Tetragonal MnCo2Tl3 from first principles

MnCo2Tl3 was built from MnCo2Al3 (P4/mmm) by replacing Al by Tl.

Method
Structure relaxed by PBEsol in our DFT code. Relaxed separately: the hybrid HSE06 (our DFT code) and the machine-learned potential MACE-MPA-0.

Computing times, on virtual CPUs of a shared AMD EPYC server
Method | k-points | One run
PBEsol (our DFT code) | 12×12×4 | 74 s on 1 CPU
MS-B86bl (VASP) | 12×12×4 | not given
r2SCAN (VASP) | 12×12×4 | not given
HSEsol (our DFT code) | 10×10×3 | 54 s on 8 CPUs
HSE06 (our DFT code) | 10×10×3 | 55 s on 8 CPUs
MACE-MPA-0 | n/a | under 1 s on 1 CPU
PBEsol+DMFT (w2dynamics) | 14×14×4 | not given
One run is the wall time to compute the 6-atom cell from scratch, at fixed geometry with those k-points, plus any analysis of its bands, orbitals and charges, which differs between methods. DMFT's k-points and times are for primitive cells, which can have fewer atoms, and one run covers its bands and all the iterations of its loop.

The formation energy's elemental references include antiferromagnetic fcc Mn. HSE06 tends to make a metal's bands too wide and its moments too large, so a GGA is often nearer to measurement. The density of states is a broadened average over interpolated bands, and can be 20% or more from the value at the Fermi level itself. Bulk MnCo2Tl3 was computed with parallel spins. At its relaxed geometry under PBEsol, the lower of two antiparallel starts ends within 15 meV per magnetic atom, so the true order is left open.

Properties
Property | Method and value
Formation energy (eV/atom) | PBEsol gives 0.571, MACE-MPA-0 gives 0.562
Spin moment per atom (μB) | PBEsol gives 0.79, HSE06 gives 1.45
Volume per atom (Å³) | PBEsol gives 16.52, MACE-MPA-0 gives 17.66
Bulk modulus (GPa) | PBEsol gives 93, MACE-MPA-0 gives 84
Density of states at E_F (states/eV per atom) | PBEsol gives 0.93, HSE06 gives 0.34
Shear modulus (GPa) | PBEsol gives 31, MACE-MPA-0 gives 19

It has no band gap in PBEsol, and the states at the Fermi level are mainly Co d. It has none in HSEsol or HSE06 either. Dynamical mean-field theory (PBEsol+DMFT in w2dynamics; U = 7.3 eV and J = 0.88 eV on Co d; U = 6 eV and J = 0.76 eV on Mn d) describes the paramagnet at 600 K. Such results depend on U and J. The paramagnet is a bad metal, in which d electrons of Mn scatter too strongly to form quasiparticles, so it has no mass enhancement. It has unscreened d moments of up to 3.5 μB.

Stability
At 0 K, PBEsol finds no imaginary vibration at the zone centre. In PBEsol it is unstable against its elements.

Structure
data_MnCo2Tl3
_symmetry_space_group_name_H-M 'P4/mmm'
_symmetry_Int_Tables_number 123
_cell_length_a 3.161
_cell_length_b 3.161
_cell_length_c 9.921
_cell_angle_alpha 90
_cell_angle_beta 90
_cell_angle_gamma 90
loop_
_atom_site_label
_atom_site_fract_x
_atom_site_fract_y
_atom_site_fract_z
Tl1 0.5 0.5 0.5
Tl2 0.5 0.5 0.181
Mn1 0 0 0
Co1 0 0 0.3416